Relaxed structures: MgY

The crystal structure of MgY was changed from CsCl type to Pmma or P-6m2. The composition was held, and the atoms and the lattice relaxed within each structure's symmetry.

MgY (Pm-3m), started as CsCl type, relaxed in RPBE (our DFT code):
{"group": "Pm-3m", "cell": {"a": 3.848}, "sites": [["Mg", "1b", 0.5, 0.5, 0.5], ["Y", "1a", 0, 0, 0]]}

MgY (P-6m2), relaxed in PBEsol (VASP):
{"group": "P-6m2", "cell": {"a": 3.397, "c": 16.4}, "sites": [["Mg", "1b", 0, 0, 0.5], ["Mg", "2i", "2/3", "1/3", 0.345], ["Y", "1e", "2/3", "1/3", 0], ["Y", "2g", 0, 0, 0.176]]}

MgY (P-6m2), relaxed in RPBE (our DFT code):
{"group": "P-6m2", "cell": {"a": 3.512, "c": 16.671}, "sites": [["Mg", "1b", 0, 0, 0.5], ["Mg", "2i", "2/3", "1/3", 0.3462], ["Y", "1e", "2/3", "1/3", 0], ["Y", "2g", 0, 0, 0.178]]}

MgY (P-6m2), relaxed in revPBE (SIESTA):
{"group": "P-6m2", "cell": {"a": 3.495, "c": 16.645}, "sites": [["Mg", "1b", 0, 0, 0.5], ["Mg", "2i", "2/3", "1/3", 0.3455], ["Y", "1e", "2/3", "1/3", 0], ["Y", "2g", 0, 0, 0.1771]]}
